Computed properties of Cd3PbSe4 (Amm2)

This crystal was modelled from Cd3HgS4 (Amm2; itself made from CdS by substitution) by replacing Hg by Pb, then replacing S by Se.

VASP relaxed the cell in PBEsol, with PBE PAW potentials (Se, Cd, Pb_d), a 450 eV cutoff, Gaussian smearing of 0.02 eV. That geometry also served for the hybrid HSE06 (PySCF). A copy was also relaxed with the machine-learned potential PET-OMat-S.

Computing times, on virtual CPUs of a shared Intel Xeon server
Method | k-points | One run
PBEsol (VASP) | 6×4×4 | not given
HSE06 (PySCF) | 3×2×2 | 23 min on 1 CPU
PET-OMat-S | n/a | under 1 s on 1 CPU
One run is the wall time to compute the 8-atom cell from scratch, at fixed geometry with those k-points, plus any analysis of its bands, orbitals and charges, which differs between methods.

The HSE06 k-mesh misses a band edge, which was reached by a step of 0.36 eV along the PBEsol bands. Spin-orbit coupling is left out of the properties listed below, though the crystal holds Pb.

Band gap (eV): PBEsol gives 0.09, HSE06 gives 0.68
Formation energy (eV/atom): PBEsol gives −0.450, PET-OMat-S gives −0.533
Volume per atom (Å³): PBEsol gives 30.66, PET-OMat-S gives 32.47
Highest TO phonon at Γ (cm⁻¹): PBEsol gives 176, PET-OMat-S gives 165

LDA in the program GPAW has no result, as it relaxes the parent to another structure.

At 0 K, PBEsol finds no imaginary vibration at the zone centre, though PET-OMat-S finds almost no stiffness against one strain.

The crystal is orthorhombic (Amm2). Its primitive cell in extended XYZ format, in Å:
8
Lattice="-4.3553 0 0 0 4.5497 -6.1889 0 -4.5497 -6.1889" pbc="T T T"
Se -2.178 0 -7.816
Se 0 -2.054 -4.562
Se 0 2.054 -4.562
Se -2.178 0 -1.716
Cd -2.178 -2.279 -9.274
Cd -2.178 2.279 -9.274
Cd 0 0 -6.236
Pb 0 0 -12.261

Cd has 4 Se at 2.64 to 2.71 Å; Pb has 4 Se at 2.85 to 2.92 Å.